Relaxed structures: RbCl

In strained RbCl, one Cl atom in 16 was replaced by S or Se. All runs used one cell of 32 atoms, in which the atoms and the lattice normal to the strained plane relaxed.

RbCl (Cmmm), under -1.2% of biaxial strain in the (110) plane, relaxed in PBEsol (Quantum ESPRESSO):
{"group": "Cmmm", "cell": {"a": 5.432, "b": 5.543, "c": 3.841}, "sites": [["Cl", "2c", 0, 0.5, 0.5], ["Rb", "2a", 0, 0, 0]]}

S substituting for Cl in RbCl (Cmmm), under -1.2% of biaxial strain in the (110) plane, 1 in 16, spin-polarized, relaxed in PBEsol (Quantum ESPRESSO):
{"group": "Immm", "cell": {"a": 10.864, "b": 11.179, "c": 15.364}, "sites": [["Cl", "2a", 0, 0, 0], ["Cl", "2b", 0, 0.5, 0.5], ["Cl", "2c", 0, 0, 0.5], ["Cl", "4i", 0, 0, 0.2498], ["Cl", "4j", 0, 0.5, 0.2393], ["Cl", "8k", 0.25, 0.25, 0.25], ["Cl", "8n", 0.2458, 0.2545, 0.5], ["Rb", "8l", 0, 0.2462, 0.123], ["Rb", "8l", 0, 0.2509, 0.3739], ["Rb", "8m", 0.2456, 0, 0.3767], ["Rb", "8m", 0.2489, 0.5, 0.3739], ["S", "2d", 0, 0.5, 0]]}

Se substituting for Cl in RbCl (Cmmm), under -1.2% of biaxial strain in the (110) plane, 1 in 16, spin-polarized, relaxed in PBEsol (Quantum ESPRESSO):
{"group": "Immm", "cell": {"a": 10.864, "b": 11.244, "c": 15.364}, "sites": [["Cl", "2a", 0, 0, 0], ["Cl", "2b", 0, 0.5, 0.5], ["Cl", "2c", 0, 0, 0.5], ["Cl", "4i", 0, 0, 0.2492], ["Cl", "4j", 0, 0.5, 0.2385], ["Cl", "8k", 0.25, 0.25, 0.25], ["Cl", "8n", 0.2447, 0.2561, 0.5], ["Rb", "8l", 0, 0.2434, 0.1239], ["Rb", "8l", 0, 0.2519, 0.374], ["Rb", "8m", 0.2425, 0, 0.3751], ["Rb", "8m", 0.2481, 0.5, 0.3743], ["Se", "2d", 0, 0.5, 0]]}
